Relaxed structures: MgFeIr2

One point defect at a time was put into MgFeIr2: Ir-on-Mg antisite; Fe vacancy. The perfect cell has 32 atoms. Its lattice was held, and the atoms relaxed.

MgFeIr2 (Fm-3m), spin-polarized, relaxed in r2SCAN:
{"group": "Fm-3m", "cell": {"a": 6.065}, "sites": [["Fe", "4b", 0, 0, 0.5], ["Ir", "8c", 0.25, 0.25, 0.25], ["Mg", "4a", 0, 0, 0]]}

A neutral Ir-on-Mg antisite in MgFeIr2 (Fm-3m), 32-atom cell, spin-polarized, relaxed in r2SCAN:
{"group": "Fm-3m", "cell": {"a": 12.13}, "sites": [["Fe", "8c", 0.25, 0.25, 0.25], ["Fe", "24e", 0, 0, 0.2505], ["Ir", "4a", 0, 0, 0], ["Ir", "32f", 0.1249, 0.1249, 0.1249], ["Ir", "32f", 0.1258, 0.1258, 0.3742], ["Mg", "4b", 0, 0, 0.5], ["Mg", "24d", 0, 0.25, 0.25]]}

A neutral Ir-on-Mg antisite in MgFeIr2 (Fm-3m), 32-atom cell, spin-polarized, relaxed in PBEsol:
{"group": "Fm-3m", "cell": {"a": 12.061}, "sites": [["Fe", "8c", 0.25, 0.25, 0.25], ["Fe", "24e", 0, 0, 0.2487], ["Ir", "4a", 0, 0, 0], ["Ir", "32f", 0.1256, 0.1256, 0.3744], ["Ir", "32f", 0.1257, 0.1257, 0.1257], ["Mg", "4b", 0, 0, 0.5], ["Mg", "24d", 0, 0.25, 0.25]]}

A neutral Fe vacancy in MgFeIr2 (Fm-3m), 32-atom cell, spin-polarized, relaxed in r2SCAN:
{"group": "Fm-3m", "cell": {"a": 12.13}, "sites": [["Fe", "4a", 0, 0, 0], ["Fe", "24d", 0, 0.25, 0.25], ["Ir", "32f", 0.1242, 0.1242, 0.1242], ["Ir", "32f", 0.1253, 0.1253, 0.3747], ["Mg", "8c", 0.25, 0.25, 0.25], ["Mg", "24e", 0, 0, 0.2527]]}

A neutral Fe vacancy in MgFeIr2 (Fm-3m), 32-atom cell, spin-polarized, relaxed in PBEsol:
{"group": "Fm-3m", "cell": {"a": 12.061}, "sites": [["Fe", "4a", 0, 0, 0], ["Fe", "24d", 0, 0.25, 0.25], ["Ir", "32f", 0.1241, 0.1241, 0.1241], ["Ir", "32f", 0.1266, 0.1266, 0.3734], ["Mg", "8c", 0.25, 0.25, 0.25], ["Mg", "24e", 0, 0, 0.2538]]}
